Tetragonal Pb2CaNP from first principles

This crystal was built from Sr2CaNAs (P4/mmm) by replacing Sr by Pb, then replacing As by P.

How was it computed?
We optimised the atoms and lattice with plane-wave r2SCAN in VASP, keeping the symmetry. We then ran the hybrid HSE06 (VASP) and RPA@r2SCAN (VASP) on the result. For comparison we relaxed it with PBEsol (GPAW).

Computing times, on virtual CPUs of a shared Intel Xeon server
Method | k-points | One run
r2SCAN (VASP) | 8×8×8 | not given
r2SCAN (GPAW) | 8×8×8 | 6.6 min on 4 CPUs
PBEsol (GPAW) | 8×8×8 | 4.1 min on 2 CPUs
HSE06 (VASP) | 6×6×6 | not given
RPA@r2SCAN (VASP) | n/a | not given
One run is the wall time to compute the 5-atom cell from scratch, at fixed geometry with those k-points, plus any analysis of its bands, orbitals and charges, which differs between methods. HSE06 (VASP) takes its exact exchange from every second k-point along each axis. The RPA's time for a cell covers about twenty starts of its program, on the primitive cell and several k-meshes, which count as one run.

A machine-learned potential finds that this structure, once disturbed, distorts and gains at least 179 meV per atom. The formation energy's elemental references include orthorhombic P. The RPA's numerical error is about 5 meV per atom in a crystal with a clear gap and 15 in one without, or at times three times that, so it doesn't resolve smaller differences. HSE06 tends to make a metal's bands too wide and its moments too large, so a GGA is often nearer to measurement. The density of states is a broadened average over interpolated bands, and can be 20% or more from the value at the Fermi level itself.

Where are the atoms?
Tetragonal, P4/mmm (No. 123), with a = 4.948 Å, c = 4.706 Å
N 1b (0, 0, 1/2)
Ca 1a (0, 0, 0)
P 1c (1/2, 1/2, 0)
Pb 2e (0, 1/2, 1/2)

What does the calculation predict?
Formation energy (eV/atom): r2SCAN gives −0.023, PBEsol gives 0.007, RPA@r2SCAN gives 0.067
Volume per atom (Å³): r2SCAN gives 23.04, PBEsol gives 22.18
Density of states at E_F (states/eV per atom): r2SCAN gives 0.36, HSE06 gives 0.21, PBEsol gives 0.37

It has no band gap in r2SCAN, and the states at the Fermi level are mainly N p and Pb p. It has none in HSE06 either.

What is known of its stability?
At 0 K, the machine-learned potential PET-OMat-S finds it unstable, with imaginary vibration at the zone centre (down to 225i cm⁻¹).